TiMnFe2 (P4/mmm)

This crystal was modelled from TiCo (Pm-3m) by replacing 50% of the Ti by Mn in an ordered pattern, then replacing Co by Fe.

Structure relaxed by PBEsol in the program VASP. Relaxed separately: the machine-learned potential MACE-MPA-0.

Computing times, on virtual CPUs of a shared Intel Xeon server
Method | k-points | One run
PBEsol (VASP) | 9×9×12 | not given
RPA@PBEsol (VASP) | n/a | not given
MACE-MPA-0 | n/a | under 1 s on 1 CPU
PBEsol+DMFT (w2dynamics) | 20×16×16 | 21 min on 8 CPUs
One run is the wall time to compute the 4-atom cell from scratch, at fixed geometry with those k-points, plus any analysis of its bands, orbitals and charges, which differs between methods. The RPA's time for a cell covers about twenty starts of its program, on the primitive cell and several k-meshes, which count as one run. DMFT's k-points and times are for primitive cells, which can have fewer atoms, and one run covers its bands and all the iterations of its loop.

The formation energy's elemental references include antiferromagnetic fcc Mn. The anisotropy is the energy with the spins across an axis, as a mean over such directions, less that with them along it. Here that axis is the crystal's main axis of symmetry. It is the spin-orbit part alone, with no dipolar or shape energy, for a perfectly ordered crystal at 0 K, from the magnetic force theorem on a finer k-mesh than the one listed (in the first method, 16×16×22). In tests on 17 metals, PBEsol gave the measured sign for 16, but came within a factor of two for only 10. Bulk TiMnFe2 was computed with parallel spins. At its relaxed geometry under PBEsol, the lower of two antiparallel starts ends about 25 meV per magnetic atom higher, and no other order was tried.

The crystal is tetragonal (P4/mmm). Its primitive cell in fractional coordinates:
a, b, c = 3.996, 3.996, 2.886 Å; α, β, γ = 90°, 90°, 90°
Mn 0 0 0
Ti 0.5 0.5 0
Fe 0 0.5 0.5
Fe 0.5 0 0.5

Formation energy (eV/atom): PBEsol gives −0.186, MACE-MPA-0 gives −0.141
Spin moment per atom (μB): PBEsol gives 0.81
Volume per atom (Å³): PBEsol gives 11.52, MACE-MPA-0 gives 12.47
Magnetocrystalline anisotropy (positive for an easy axis), in meV/atom: PBEsol gives −0.011

It has no band gap in PBEsol, and the states at the Fermi level are mainly Fe d and Mn d. Dynamical mean-field theory (PBEsol+DMFT in w2dynamics; U = 6.6 eV and J = 0.82 eV on Fe d; U = 6 eV and J = 0.76 eV on Mn d; U = 3.7 eV and J = 0.57 eV on Ti d) describes the paramagnet at 600 K. Such results depend on U and J. The paramagnet is a bad metal, in which d electrons of Mn scatter too strongly to form quasiparticles, so it has no mass enhancement. It has unscreened d moments of up to 2.6 μB.

At 0 K, PBEsol finds no imaginary vibration at the zone centre. The RPA's numerical error is about 5 meV per atom in a crystal with a clear gap and 15 in one without (40 in a magnetic metal), or at times three times that, so it doesn't resolve smaller differences. Its formation energies count from magnetic elements whose own energies can be 0.1 to 0.2 eV per atom off. In RPA@PBEsol (VASP), at the PBEsol geometry and so with some strain energy, this crystal's formation energy from the elements is −0.059 eV/atom.